Relaxed structures from a DFT study of interstitial Mn in AlN (P63mc)

They can include metastable forms and reference structures, such as a clean host or a free molecule. Learned potentials proposed many of the starting structures, and made any amorphous part.

A periodic cell (Al78MnN78, atomic moments summing to 2.7 μB), relaxed in r2SCAN:
157
Lattice="10.8748 2.6908 4.9791 6.2141 5.3816 -9.9581 -1.5535 8.0724 9.9581" pbc="T T T"
Al 7.767 6.275 -7.457
N 4.679 6.289 -5.576
N 7.773 6.273 -5.559
N 10.877 6.277 -5.554
Al 4.762 4.43 -5.033
Al 6.223 7.18 -4.97
Al 9.321 7.178 -4.977
Al 12.427 7.178 -4.967
N 7.799 4.478 -3.07
N 6.244 7.196 -3.071
N 9.321 7.179 -3.081
N 12.425 7.173 -3.066
N 15.544 7.171 -3.064
N 7.772 9.875 -3.072
N 10.869 9.867 -3.08
N 13.982 9.87 -3.066
N 4.768 4.428 -3.04
Al 6.263 3.562 -2.459
Al 7.778 6.273 -2.482
Al 10.86 6.267 -2.508
Al 13.983 6.274 -2.487
Al 6.219 8.986 -2.482
Al 9.319 8.969 -2.484
Al 12.421 8.973 -2.492
Al 15.541 8.971 -2.489
Al 3.109 3.512 -2.428
Al 4.727 6.319 -2.431
N 1.553 0.9 -0.58
N 3.105 3.577 -0.555
N 6.226 3.579 -0.562
N 10.815 6.244 -0.615
N 4.665 6.286 -0.557
N 7.754 6.271 -0.582
N 13.983 6.262 -0.593
N 6.211 8.971 -0.582
N 9.312 8.966 -0.582
N 12.407 8.98 -0.598
N 4.663 11.666 -0.576
N 7.771 11.662 -0.583
N 10.874 11.666 -0.581
N 13.981 11.726 -0.612
Al 12.329 7.121 -0.053
Al 13.98 9.975 -0.055
Al 3.107 1.783 0.025
Al 4.668 4.481 0.007
Al 7.769 4.48 0.018
Al 10.862 4.465 0.015
Al 3.104 7.188 0.005
Al 6.218 7.181 0.023
Al 9.294 7.172 0.011
Al 4.662 9.87 0.01
Al 7.763 9.869 0.007
Al 10.863 9.87 0.008
Al 6.22 12.561 0.004
Al 9.322 12.56 0.011
Mn 13.984 8.069 1.194
N 0.005 1.794 1.908
N 3.105 1.791 1.918
N 1.549 4.486 1.908
N 4.658 4.486 1.909
N 7.762 4.482 1.918
N 10.855 4.464 1.913
N 12.321 7.118 1.935
N 3.103 7.181 1.907
N 6.209 7.175 1.916
N 9.289 7.169 1.909
N 4.664 9.861 1.904
N 7.759 9.867 1.905
N 10.84 9.884 1.907
N 13.978 9.984 1.936
N 6.224 12.559 1.899
N 9.319 12.565 1.909
N 12.417 12.583 1.911
N 15.544 12.583 1.91
Al 3.103 3.589 2.491
Al 6.207 3.589 2.501
Al 9.309 3.579 2.508
Al 1.553 6.28 2.494
Al 4.653 6.28 2.492
Al 7.752 6.273 2.507
Al 10.826 6.253 2.518
Al 3.108 8.972 2.498
Al 6.213 8.967 2.499
Al 9.305 8.964 2.497
Al 12.358 9.008 2.547
Al 4.682 11.65 2.473
Al 7.773 11.659 2.496
Al 10.872 11.673 2.498
Al 13.981 11.713 2.516
Al 9.319 14.353 2.505
Al 12.422 14.363 2.507
N 0.002 3.595 4.4
N 3.104 3.589 4.391
N 6.21 3.588 4.403
N 9.317 3.583 4.407
N 1.555 6.283 4.396
N 4.658 6.277 4.391
N 7.763 6.274 4.406
N 10.857 6.268 4.414
N 3.115 8.968 4.399
N 6.226 8.959 4.395
N 9.323 8.965 4.397
N 12.416 8.976 4.421
N 4.723 11.627 4.365
N 7.784 11.653 4.393
N 10.88 11.661 4.396
N 13.981 11.68 4.412
N 12.426 14.356 4.407
Al 1.556 4.491 4.987
Al 4.654 4.486 4.983
Al 7.765 4.482 4.991
Al 10.872 4.48 4.993
Al 3.11 7.174 4.988
Al 6.209 7.171 4.983
Al 9.316 7.175 4.992
Al 12.416 7.171 4.985
Al 4.678 9.846 4.99
Al 1.558 9.86 4.991
Al 7.773 9.861 4.987
Al 10.864 9.872 5.003
Al 6.244 12.552 4.991
Al 9.328 12.552 4.985
Al 12.426 12.561 4.994
Al 13.982 15.246 4.993
N 0.001 7.177 6.89
N 3.113 7.172 6.887
N 6.211 7.173 6.879
N 9.325 7.181 6.886
N 1.557 9.833 6.89
N 4.68 9.847 6.887
N 7.775 9.858 6.887
N 10.874 9.872 6.897
N 9.328 12.548 6.881
N 12.429 12.555 6.888
Al 1.557 6.284 7.476
Al 4.663 6.275 7.476
Al 7.768 6.295 7.454
Al 10.874 6.279 7.477
Al -0.008 8.965 7.479
Al 3.121 8.961 7.48
Al 6.224 8.961 7.479
Al 9.326 8.971 7.482
Al 7.782 11.649 7.48
Al 10.879 11.663 7.484
N 3.109 8.971 9.381
N 6.213 8.976 9.377
N 9.324 8.982 9.379
N 7.763 11.652 9.378
N 10.873 11.661 9.383
Al 6.204 7.195 9.972
Al 9.332 7.197 9.97
Al 4.662 9.865 9.978
Al 7.765 9.865 9.972
Al 10.878 9.869 9.97
N 4.655 9.87 11.877
N 7.762 9.866 11.872
Al 9.323 8.982 12.461

A periodic cell (Al32MnN32, atomic moments summing to 2.7 μB), relaxed in r2SCAN:
65
Lattice="7.7677 2.6908 -4.9791 -1.5535 8.0724 -4.9791 7.7677 2.6908 4.9791" pbc="T T T"
N 4.681 9.87 -8.068
N 7.761 9.867 -8.063
Al 6.223 8.973 -7.462
N 4.678 6.269 -5.569
N 7.727 6.3 -5.642
N 3.189 8.934 -5.616
N 6.239 8.977 -5.565
N 9.332 9.034 -5.629
N 10.906 11.658 -5.565
Al 9.279 7.257 -5.119
Al 7.771 4.503 -5.014
Al 0.006 7.186 -4.98
Al 3.137 7.16 -4.985
Al 6.216 7.185 -4.977
Al 4.694 9.868 -4.976
Al 7.78 9.869 -4.959
Al 10.885 9.866 -4.982
Al 12.454 12.567 -4.981
Al 4.72 4.501 -4.938
Mn 9.482 5.545 -3.554
N 9.086 7.366 -3.18
N 1.562 4.493 -3.081
N 4.683 4.484 -3.06
N 7.718 4.479 -3.07
N 3.136 7.141 -3.096
N 6.155 7.194 -3.072
N 12.485 7.184 -3.062
N 4.694 9.87 -3.082
N 7.758 9.913 -3.077
N 10.885 9.862 -3.089
N 13.964 9.887 -3.082
Al 3.124 3.592 -2.515
Al 6.214 3.573 -2.472
Al 1.562 6.301 -2.533
Al 4.654 6.261 -2.472
Al 3.184 8.915 -2.491
Al 6.235 8.984 -2.489
Al 9.306 9.027 -2.488
Al 12.438 8.973 -2.482
Al 10.916 11.649 -2.519
Al 9.349 3.548 -2.409
Al 7.658 6.344 -2.397
Al 11.08 6.216 -2.334
N 1.577 0.891 -0.617
N 3.13 3.59 -0.622
N 6.224 3.587 -0.574
N 4.665 6.274 -0.578
N 14.002 6.275 -0.604
N 6.229 8.974 -0.594
N 9.335 8.978 -0.586
N 9.341 3.59 -0.543
N 7.75 6.299 -0.534
N 10.935 6.282 -0.494
Al 3.203 1.732 -0.114
Al 4.66 4.479 0.014
Al 7.775 4.49 0.004
Al 10.907 4.469 0.03
Al 6.193 7.197 0.022
Al 9.337 7.183 -0.004
N 3.238 1.631 1.832
N 7.786 4.502 1.89
N 10.904 4.479 1.917
Al 7.753 6.295 2.445
Al 6.263 3.588 2.483
Al 9.329 3.61 2.475

A periodic cell (Al32MnN32, atomic moments summing to 2.8 μB), relaxed in r2SCAN:
65
Lattice="7.7677 2.6908 -4.9791 -1.5535 8.0724 -4.9791 7.7677 2.6908 4.9791" pbc="T T T"
N 7.747 9.839 -8.044
N 4.633 9.873 -8.04
Al 6.19 8.97 -7.458
Al 3.063 8.997 -7.446
N 4.649 6.337 -5.601
N 7.723 6.287 -5.555
N 6.192 8.979 -5.562
N 10.905 11.634 -5.551
N 3.111 8.932 -5.535
N 9.275 9.02 -5.533
Al 7.78 4.487 -4.96
Al 3.099 7.148 -4.957
Al -0.033 7.166 -4.956
Al 6.178 7.198 -4.965
Al 4.638 9.864 -4.977
Al 7.72 9.886 -4.959
Al 10.855 9.857 -4.96
Al 12.43 12.552 -4.958
Al 9.213 7.294 -4.82
Al 3.24 3.669 -3.342
N 4.824 4.573 -3.28
N 1.487 4.473 -3.183
N 7.781 4.483 -3.069
N 3.092 7.127 -3.061
N 6.184 7.192 -3.071
N 4.639 9.847 -3.081
N 7.732 9.876 -3.067
N 10.843 9.882 -3.07
N 13.949 9.885 -3.089
N 12.491 7.22 -2.952
N 10.876 4.377 -2.919
N 9.227 7.231 -2.928
Al 10.865 6.274 -2.777
Al 9.284 3.541 -2.458
Al 6.204 3.598 -2.502
Al 1.538 6.224 -2.465
Al 4.654 6.251 -2.493
Al 7.705 6.268 -2.469
Al 6.198 8.968 -2.477
Al 12.406 9.02 -2.485
Al 3.136 8.908 -2.444
Al 9.289 9.024 -2.445
Mn 2.293 3.167 -1.436
N 1.555 0.885 -0.574
N 6.178 3.586 -0.595
N 9.258 3.577 -0.589
N 14.048 6.241 -0.621
N 4.634 6.255 -0.584
N 7.697 6.253 -0.595
N 6.199 8.955 -0.583
N 9.295 9.002 -0.57
N 10.892 6.291 -0.426
Al 12.543 7.236 -0.199
Al 10.854 4.408 -0.117
Al 9.233 7.193 -0.118
Al 7.73 4.479 -0.002
Al 6.176 7.173 0.002
Al 4.676 4.497 0.077
Al 3.146 1.664 0.166
N 3.097 3.58 0.166
N 10.846 4.447 1.798
N 7.742 4.477 1.879
Al 6.242 3.558 2.49
Al 9.3 3.589 2.467
Al 7.718 6.277 2.457

A periodic cell (Al78MnN78, atomic moments summing to 2.8 μB), relaxed in r2SCAN:
157
Lattice="10.8748 2.6908 4.9791 6.2141 5.3816 -9.9581 -1.5535 8.0724 9.9581" pbc="T T T"
Al 7.76 6.249 -7.428
N 4.674 6.34 -5.628
N 7.752 6.265 -5.541
N 10.904 6.271 -5.52
Al 4.818 4.569 -5.141
Al 6.222 7.196 -4.961
Al 9.323 7.198 -5.025
Al 12.449 7.17 -4.947
Al 3.268 3.673 -3.301
N 4.844 4.584 -3.275
N 7.795 4.478 -3.077
N 6.224 7.193 -3.071
N 9.32 7.185 -3.108
N 7.777 9.875 -3.096
N 10.872 9.872 -3.103
N 13.984 9.882 -3.09
N 12.448 7.169 -3.033
N 15.548 7.177 -3.045
Al 6.232 3.599 -2.493
Al 4.681 6.279 -2.495
Al 7.775 6.28 -2.506
Al 10.854 6.274 -2.527
Al 14 6.281 -2.457
Al 6.229 8.98 -2.498
Al 9.324 8.974 -2.511
Al 12.426 8.992 -2.518
Al 15.546 9.007 -2.528
Mn 2.293 3.129 -1.424
N 1.563 0.88 -0.594
N 6.209 3.587 -0.593
N 4.663 6.264 -0.597
N 7.762 6.27 -0.6
N 10.841 6.26 -0.633
N 6.226 8.966 -0.598
N 9.329 8.964 -0.602
N 12.43 8.985 -0.622
N 10.888 11.64 -0.59
N 4.662 11.651 -0.578
N 7.78 11.65 -0.592
N 13.978 11.662 -0.581
N 14.021 6.293 -0.462
Al 12.344 7.207 -0.092
Al 7.765 4.479 0.002
Al 10.854 4.474 -0.019
Al 3.113 7.165 0.007
Al 6.215 7.172 -0.007
Al 9.303 7.173 -0.016
Al 4.671 9.851 -0.014
Al 7.777 9.859 -0.004
Al 10.879 9.859 0.003
Al 13.983 9.868 -0.008
Al 6.224 12.541 -0.01
Al 9.345 12.523 0.012
Al 12.426 12.554 0.008
Al 4.693 4.496 0.078
Al 3.175 1.662 0.166
N 3.111 3.579 0.153
N 12.389 7.161 1.792
N 0.026 1.807 1.898
N 7.782 4.477 1.905
N 10.852 4.465 1.873
N 3.11 7.167 1.906
N 6.219 7.187 1.893
N 9.306 7.174 1.883
N 4.673 9.85 1.879
N 10.893 9.843 1.905
N 13.986 9.839 1.896
N 7.779 9.865 1.896
N 6.23 12.546 1.883
N 9.349 12.531 1.913
N 12.435 12.546 1.911
N 15.529 12.55 1.916
N 3.129 1.678 2.032
N 4.755 4.531 1.987
N 1.466 4.551 2.023
Al 3.115 3.589 2.291
Al 4.699 11.635 2.447
Al 6.241 3.582 2.531
Al 9.32 3.576 2.496
Al 1.543 6.32 2.545
Al 4.678 6.296 2.523
Al 7.758 6.275 2.484
Al 10.844 6.268 2.453
Al 12.443 8.922 2.508
Al 3.131 8.956 2.474
Al 6.23 8.968 2.486
Al 9.328 8.964 2.488
Al 10.893 11.635 2.502
Al 13.982 11.639 2.497
Al 7.784 11.655 2.488
Al 12.436 14.339 2.506
Al 9.362 14.312 2.551
N 3.108 3.592 4.324
N 4.728 11.633 4.327
N -0.011 3.595 4.421
N 6.235 3.573 4.425
N 9.335 3.585 4.403
N 1.556 6.313 4.427
N 4.664 6.295 4.415
N 7.76 6.281 4.383
N 10.858 6.288 4.383
N 3.132 8.959 4.365
N 6.222 8.967 4.388
N 9.322 8.97 4.39
N 12.41 9.015 4.408
N 7.786 11.656 4.387
N 10.884 11.671 4.404
N 13.986 11.651 4.399
N 12.443 14.346 4.412
Al 1.574 4.487 4.943
Al 4.648 4.477 4.938
Al 1.548 9.768 4.897
Al 7.776 4.493 4.977
Al 10.894 4.492 4.984
Al 3.119 7.18 5.006
Al 6.216 7.178 4.991
Al 9.306 7.175 4.981
Al 4.673 9.862 4.974
Al 7.77 9.864 4.98
Al 10.861 9.886 4.988
Al 6.244 12.549 4.989
Al 9.328 12.552 4.987
Al 12.44 12.554 4.995
Al 13.992 15.246 4.992
Al 12.347 7.294 5.139
N 1.536 9.829 6.777
N -0.011 7.16 6.885
N 3.109 7.197 6.9
N 6.21 7.183 6.888
N 9.305 7.174 6.882
N 4.648 9.878 6.877
N 7.763 9.86 6.879
N 10.862 9.877 6.885
N 9.317 12.551 6.876
N 12.436 12.564 6.916
Al -0.016 8.949 7.438
Al 1.561 6.278 7.462
Al 4.658 6.279 7.465
Al 7.758 6.288 7.477
Al 10.847 6.285 7.515
Al 3.087 8.998 7.497
Al 6.204 8.974 7.476
Al 9.316 8.965 7.474
Al 7.771 11.649 7.472
Al 10.858 11.658 7.454
N 10.845 11.644 9.34
N 3.144 8.926 9.397
N 6.213 8.967 9.376
N 9.314 8.962 9.375
N 7.757 11.645 9.365
Al 9.314 7.174 9.977
Al 4.666 9.866 9.978
Al 7.763 9.859 9.967
Al 10.86 9.855 9.969
N 4.671 9.86 11.881
N 7.766 9.856 11.868
Al 9.314 8.958 12.459

A periodic cell (Al32MnN32, atomic moments summing to 1 μB), relaxed in r2SCAN:
65
Lattice="7.7677 2.6908 -4.9791 -1.5535 8.0724 -4.9791 7.7677 2.6908 4.9791" pbc="T T T"
N 4.674 9.859 -8.044
N 7.751 9.887 -8.027
Al 3.094 9.015 -7.475
Al 6.211 8.966 -7.446
N 3.09 9.05 -5.585
N 4.623 6.285 -5.518
N 7.737 6.289 -5.528
N 6.197 8.98 -5.549
N 9.29 8.992 -5.526
N 10.856 11.692 -5.53
Al 7.787 4.494 -4.956
Al 9.294 7.198 -4.951
Al 3.04 7.302 -5.031
Al 4.653 9.882 -4.957
Al 7.736 9.895 -4.958
Al 10.844 9.89 -4.952
Al 12.433 12.55 -4.956
Al -0.036 7.207 -4.949
Al 6.181 7.194 -4.939
Mn 3.12 5.353 -3.909
N 4.821 4.429 -3.086
N 1.411 4.48 -3.093
N 7.795 4.488 -3.066
N 6.185 7.193 -3.052
N 3.068 7.273 -3.081
N 4.648 9.873 -3.068
N 7.728 9.9 -3.07
N 10.867 4.531 -3.042
N 9.293 7.198 -3.044
N 12.415 7.19 -3.039
N 10.844 9.894 -3.048
N 13.937 9.867 -3.049
Al -0.051 3.588 -2.456
Al 9.332 3.605 -2.462
Al 7.728 6.277 -2.503
Al 3.093 9.006 -2.456
Al 6.195 8.978 -2.467
Al 9.275 9.005 -2.493
Al 12.389 8.984 -2.456
Al 3.108 3.628 -2.438
Al 6.273 3.566 -2.448
Al 1.526 6.29 -2.435
Al 4.647 6.267 -2.438
Al 10.854 6.318 -2.445
N 1.56 0.924 -0.567
N 3.085 3.622 -0.553
N 9.314 3.616 -0.567
N 14.059 6.242 -0.628
N 4.624 6.293 -0.552
N 7.683 6.259 -0.617
N 6.201 8.965 -0.567
N 9.246 9.02 -0.614
N 6.212 3.595 -0.546
N 10.859 6.339 -0.511
Al 9.158 7.183 -0.057
Al 3.092 1.838 0.031
Al 4.647 4.5 0.028
Al 7.755 4.494 0.022
Al 10.854 4.523 0.047
Al 12.579 7.116 -0.038
Al 6.171 7.18 0.029
N 7.755 4.499 1.911
N 10.856 4.521 1.932
Al 6.221 3.587 2.469
Al 9.311 3.617 2.512

A periodic cell (Al32MnN32, charge +3, net moment 2 μB), relaxed in HSE06:
65
Lattice="7.7677 2.6908 -4.9791 -1.5535 8.0724 -4.9791 7.7677 2.6908 4.9791" pbc="T T T"
Mn 6.248 10.761 -9.158
N 4.731 9.915 -8.109
N 7.69 9.928 -8.116
Al 6.206 8.893 -7.363
Al 3.116 8.969 -7.449
N 7.776 6.439 -5.603
N 3.123 8.978 -5.555
N 9.298 8.999 -5.574
N 10.754 11.598 -5.603
N 4.729 6.266 -5.543
N 6.202 9.008 -5.511
Al 7.795 4.745 -5.113
Al 12.231 12.428 -5.112
Al 3.185 7.17 -4.978
Al 9.353 7.226 -4.97
Al 10.862 9.839 -4.97
Al 4.682 4.489 -4.924
Al 6.211 7.226 -4.925
Al 4.651 9.893 -4.92
Al 7.768 9.883 -4.928
N 7.775 4.425 -3.129
N 1.563 4.516 -3.09
N 10.885 4.5 -3.07
N 3.099 7.176 -3.09
N 9.342 7.156 -3.078
N 10.916 9.884 -3.078
N 13.988 9.875 -3.069
N 4.657 4.504 -3.043
N 6.228 7.187 -3.027
N 12.46 7.174 -3.029
N 4.662 9.866 -3.006
N 7.798 9.866 -3.011
Al 0.018 3.643 -2.519
Al 3.104 3.61 -2.461
Al 1.566 6.288 -2.49
Al 4.655 6.295 -2.461
Al 7.787 6.296 -2.47
Al 10.908 6.285 -2.464
Al 9.388 8.948 -2.527
Al 3.083 8.952 -2.519
Al 6.23 8.984 -2.476
Al 12.454 8.963 -2.464
Al 6.153 3.64 -2.395
Al 9.397 3.658 -2.384
N 3.107 3.598 -0.567
N 4.666 6.299 -0.567
N 7.783 6.285 -0.575
N 10.934 6.251 -0.563
N 9.465 8.903 -0.637
N 1.497 0.87 -0.503
N 6.212 3.605 -0.534
N 9.296 3.604 -0.531
N 14.094 6.231 -0.48
N 6.224 9.056 -0.503
Al 7.986 9.757 -0.173
Al 3.125 1.816 0.029
Al 4.657 4.504 0.044
Al 9.379 7.136 0.001
Al 6.219 7.174 0.03
Al 7.754 4.505 0.059
Al 10.844 4.487 0.054
N 7.783 4.509 1.974
N 10.887 4.492 1.952
Al 6.24 3.59 2.514
Al 9.331 3.591 2.503

A periodic cell (Al32MnN32, charge +2, net moment 1 μB), relaxed in HSE06:
65
Lattice="7.7677 2.6908 -4.9791 -1.5535 8.0724 -4.9791 7.7677 2.6908 4.9791" pbc="T T T"
N 4.699 9.9 -8.081
N 7.745 9.896 -8.081
Al 6.221 8.916 -7.393
Al 3.123 8.976 -7.449
N 7.778 6.415 -5.598
N 3.123 8.977 -5.551
N 9.312 8.992 -5.563
N 10.776 11.608 -5.598
N 4.719 6.275 -5.546
N 6.209 9.003 -5.524
Al 7.78 4.711 -5.087
Al 12.253 12.459 -5.086
Al 3.176 7.174 -4.974
Al 9.351 7.217 -4.967
Al 10.869 9.845 -4.967
Al 4.677 4.492 -4.936
Al 6.215 7.224 -4.934
Al 4.658 9.889 -4.931
Al 7.772 9.881 -4.938
Mn 7.781 2.7 -4.182
N 1.567 4.509 -3.084
N 7.772 4.46 -3.102
N 10.886 4.501 -3.07
N 3.107 7.177 -3.084
N 9.338 7.162 -3.075
N 10.909 9.883 -3.075
N 13.988 9.874 -3.07
N 4.655 4.504 -3.048
N 6.229 7.19 -3.034
N 12.451 7.179 -3.037
N 4.666 9.869 -3.019
N 7.794 9.868 -3.026
Al 0.017 3.634 -2.514
Al 3.107 3.605 -2.464
Al 1.563 6.29 -2.482
Al 4.661 6.295 -2.465
Al 7.785 6.287 -2.47
Al 10.901 6.284 -2.467
Al 3.09 8.957 -2.514
Al 6.232 8.985 -2.464
Al 9.376 8.955 -2.52
Al 12.451 8.969 -2.467
Al 6.161 3.635 -2.409
Al 9.385 3.634 -2.414
N 3.111 3.597 -0.568
N 4.669 6.295 -0.569
N 7.784 6.286 -0.572
N 10.922 6.255 -0.566
N 9.451 8.911 -0.629
N 1.521 0.877 -0.514
N 6.214 3.605 -0.54
N 9.303 3.601 -0.545
N 14.047 6.257 -0.51
N 6.23 9.033 -0.514
Al 7.974 9.764 -0.11
Al 3.121 1.81 0.025
Al 4.659 4.502 0.04
Al 7.761 4.501 0.048
Al 10.847 4.485 0.045
Al 9.372 7.141 0.005
Al 6.222 7.18 0.025
N 10.884 4.49 1.945
N 7.782 4.504 1.96
Al 6.232 3.594 2.517
Al 9.331 3.59 2.515

A periodic cell (Al32MnN32, charge +1), relaxed in HSE06:
65
Lattice="7.7677 2.6908 -4.9791 -1.5535 8.0724 -4.9791 7.7677 2.6908 4.9791" pbc="T T T"
N 4.636 9.86 -8.049
N 7.791 9.854 -8.049
Al 6.212 8.942 -7.413
Al 3.104 8.963 -7.43
N 7.77 6.392 -5.586
N 10.779 11.604 -5.586
N 4.701 6.271 -5.535
N 3.107 8.963 -5.53
N 6.202 8.995 -5.529
N 9.314 8.975 -5.54
Al 7.767 4.684 -5.032
Al 3.157 7.165 -4.956
Al 9.341 7.2 -4.952
Al 10.866 9.839 -4.952
Al 12.257 12.461 -5.032
Al 4.67 4.481 -4.929
Al 6.208 7.216 -4.933
Al 4.651 9.878 -4.933
Al 7.763 9.871 -4.94
Mn 7.77 2.691 -4.156
N 1.567 4.49 -3.065
N 7.762 4.512 -3.07
N 10.872 4.49 -3.054
N 3.111 7.164 -3.065
N 9.329 7.163 -3.059
N 10.892 9.869 -3.059
N 13.978 9.869 -3.054
N 4.653 4.491 -3.039
N 6.219 7.19 -3.031
N 12.438 7.172 -3.032
N 4.655 9.865 -3.022
N 7.777 9.863 -3.027
Al 0.006 3.62 -2.5
Al 3.107 3.587 -2.455
Al 1.564 6.275 -2.46
Al 4.663 6.282 -2.455
Al 7.773 6.287 -2.451
Al 10.886 6.273 -2.457
Al 3.084 8.95 -2.5
Al 9.354 8.953 -2.502
Al 12.44 8.965 -2.457
Al 6.182 3.608 -2.429
Al 9.346 3.607 -2.434
Al 6.218 8.981 -2.443
N 3.107 3.586 -0.556
N 4.664 6.282 -0.557
N 7.774 6.285 -0.55
N 10.903 6.251 -0.556
N 9.427 8.91 -0.613
N 1.527 0.879 -0.513
N 6.208 3.593 -0.545
N 9.294 3.588 -0.55
N 14.015 6.261 -0.511
N 6.217 9.004 -0.514
Al 7.946 9.765 -0.052
Al 3.105 1.796 0.039
Al 4.657 4.488 0.043
Al 7.754 4.49 0.046
Al 10.838 4.472 0.046
Al 9.357 7.14 0.023
Al 6.213 7.179 0.039
N 10.866 4.476 1.949
N 7.768 4.494 1.957
Al 6.22 3.586 2.537
Al 9.314 3.582 2.536

A periodic cell (Al32MnN32, net moment 3 μB), relaxed in HSE06:
65
Lattice="7.7677 2.6908 -4.9791 -1.5535 8.0724 -4.9791 7.7677 2.6908 4.9791" pbc="T T T"
N 4.666 9.872 -8.042
N 7.724 9.901 -8.038
Al 3.1 8.998 -7.483
Al 6.198 8.97 -7.447
N 4.65 6.302 -5.568
N 3.095 9.053 -5.59
N 7.738 6.282 -5.53
N 6.199 8.984 -5.548
N 9.292 8.994 -5.524
N 10.862 11.697 -5.53
Al 7.773 4.492 -4.955
Al -0.016 7.192 -4.957
Al 6.191 7.192 -4.962
Al 9.29 7.192 -4.965
Al 3.087 7.307 -5.023
Al 4.656 9.89 -4.954
Al 10.85 9.897 -4.964
Al 12.43 12.56 -4.953
Al 7.737 9.891 -4.948
Mn 3.094 5.395 -3.794
N 7.774 4.489 -3.065
N 10.86 4.522 -3.06
N 6.217 7.213 -3.07
N 9.296 7.197 -3.063
N 12.413 7.192 -3.061
N 4.649 9.89 -3.062
N 7.742 9.888 -3.059
N 10.849 9.887 -3.062
N 13.948 9.875 -3.062
N 4.741 4.449 -3.029
N 1.434 4.454 -3.033
N 3.084 7.302 -3.031
Al -0.053 3.584 -2.45
Al 6.238 3.584 -2.454
Al 9.32 3.614 -2.466
Al 7.745 6.281 -2.504
Al 10.852 6.306 -2.482
Al 6.197 8.994 -2.469
Al 9.295 8.99 -2.481
Al 12.401 8.987 -2.483
Al 3.087 3.53 -2.424
Al 1.47 6.334 -2.421
Al 4.709 6.337 -2.423
Al 3.092 9.027 -2.45
N 1.552 0.912 -0.571
N 6.211 3.597 -0.558
N 9.308 3.604 -0.568
N 7.695 6.26 -0.611
N 10.856 6.29 -0.586
N 14.026 6.26 -0.607
N 6.205 8.977 -0.571
N 9.293 8.994 -0.586
N 3.085 3.608 -0.55
N 4.637 6.3 -0.549
Al 3.088 1.82 0.031
Al 4.652 4.498 0.012
Al 7.751 4.489 0.023
Al 10.855 4.51 0.019
Al 9.202 7.139 -0.043
Al 12.513 7.136 -0.048
Al 6.188 7.191 0.029
N 7.747 4.495 1.915
N 10.85 4.475 1.912
Al 6.209 3.599 2.479
Al 9.297 3.601 2.51

A periodic cell (Al32MnN32, charge -1, net moment 2 μB), relaxed in HSE06:
65
Lattice="7.7677 2.6908 -4.9791 -1.5535 8.0724 -4.9791 7.7677 2.6908 4.9791" pbc="T T T"
Mn 6.225 10.758 -8.707
N 4.504 9.793 -8.102
N 7.931 9.772 -8.111
Al 6.217 8.994 -7.389
N 4.675 6.274 -5.561
N 7.773 6.339 -5.62
N 9.335 8.962 -5.557
N 10.825 11.626 -5.619
N 3.092 8.956 -5.541
N 6.207 8.958 -5.509
Al 4.671 4.479 -4.958
Al 7.761 4.577 -5.042
Al 3.126 7.162 -4.971
Al 6.218 7.171 -4.962
Al 9.326 7.176 -4.977
Al 4.647 9.868 -4.973
Al 7.771 9.865 -4.98
Al 10.877 9.862 -4.977
Al 12.346 12.517 -5.042
N 1.597 4.455 -3.082
N 4.674 4.478 -3.053
N 10.855 4.485 -3.064
N 7.753 4.658 -3.123
N 3.154 7.153 -3.082
N 6.213 7.2 -3.074
N 9.328 7.19 -3.085
N 12.403 7.191 -3.073
N 4.638 9.874 -3.075
N 7.767 9.867 -3.078
N 10.866 9.854 -3.085
N 13.972 9.884 -3.065
Al 3.133 3.564 -2.478
Al 1.612 6.245 -2.485
Al 4.694 6.269 -2.478
Al 7.768 6.329 -2.473
Al 10.864 6.275 -2.482
Al 3.082 8.949 -2.522
Al 6.201 8.98 -2.508
Al 9.331 8.964 -2.519
Al 12.427 8.981 -2.482
Al 10.832 11.635 -2.473
Al 6.236 3.576 -2.41
Al 9.301 3.574 -2.41
N 1.563 0.904 -0.624
N 3.109 3.58 -0.577
N 4.668 6.281 -0.577
N 7.771 6.299 -0.562
N 10.887 6.27 -0.582
N 13.959 6.292 -0.625
N 9.383 8.934 -0.639
N 6.213 8.958 -0.624
N 6.191 3.602 -0.527
N 9.328 3.6 -0.53
Al 7.855 9.816 -0.067
Al 3.086 1.784 0.02
Al 4.641 4.497 0.02
Al 7.76 4.496 0.007
Al 10.881 4.484 0.017
Al 6.212 7.199 0.019
Al 9.343 7.167 0.008
N 7.75 4.501 1.904
N 10.854 4.474 1.905
Al 6.191 3.602 2.472
Al 9.306 3.595 2.472
Al 7.773 6.311 2.457

A periodic cell (Al32MnN32, charge -2, net moment 1 μB), relaxed in HSE06:
65
Lattice="7.7677 2.6908 -4.9791 -1.5535 8.0724 -4.9791 7.7677 2.6908 4.9791" pbc="T T T"
N 4.801 9.697 -8.331
N 7.827 9.842 -8.037
Al 6.249 8.961 -7.463
Al 3.197 9.253 -7.377
N 7.783 6.325 -5.574
N 10.834 11.656 -5.595
N 4.687 6.303 -5.484
N 6.226 8.952 -5.542
N 9.337 8.983 -5.512
N 3.128 8.917 -5.449
Al 7.866 4.496 -5.172
Al 12.478 12.481 -5.184
Al 0.054 7.156 -4.964
Al 7.764 9.864 -4.97
Al 3.127 7.143 -4.901
Al 6.235 7.163 -4.928
Al 9.306 7.191 -4.917
Al 4.676 9.87 -4.906
Al 10.862 9.941 -4.882
N 7.984 4.524 -3.317
N 4.682 4.446 -3.176
N 7.789 9.829 -3.084
Al 6.494 3.471 -2.973
N 1.591 4.473 -3.038
N 10.92 4.484 -3.041
N 3.14 7.105 -3.012
N 6.238 7.103 -3.043
N 9.291 7.187 -3.02
N 14.017 9.842 -3.037
N 10.875 9.97 -2.993
N 4.708 9.728 -2.942
N 12.289 7.29 -2.763
Al 3.144 3.499 -2.502
Al 0.04 3.592 -2.467
Al 9.357 3.573 -2.501
Al 7.766 6.19 -2.466
Al 3.124 8.908 -2.481
Al 6.282 8.89 -2.48
Al 1.596 6.246 -2.431
Al 4.703 6.18 -2.422
Al 10.808 6.263 -2.401
Al 9.362 8.992 -2.447
Al 12.406 9.091 -2.365
Mn 5.189 3.618 -1.345
N 1.659 0.852 -0.619
N 9.278 3.572 -0.604
N 7.781 6.241 -0.554
N 14.036 6.258 -0.622
N 6.33 8.915 -0.621
N 3.093 3.633 -0.484
N 10.845 6.24 -0.538
N 4.641 6.346 -0.483
N 9.362 8.933 -0.549
Al 12.446 7.15 -0.079
Al 3.157 1.808 0.037
Al 7.695 4.441 0.029
Al 10.846 4.452 -0.004
Al 9.326 7.147 0.048
Al 6.243 7.167 0.047
N 6.088 3.63 0.362
Al 4.504 4.677 0.392
N 10.843 4.426 1.843
N 7.869 4.51 2.015
Al 6.214 3.579 2.298
Al 9.371 3.541 2.482
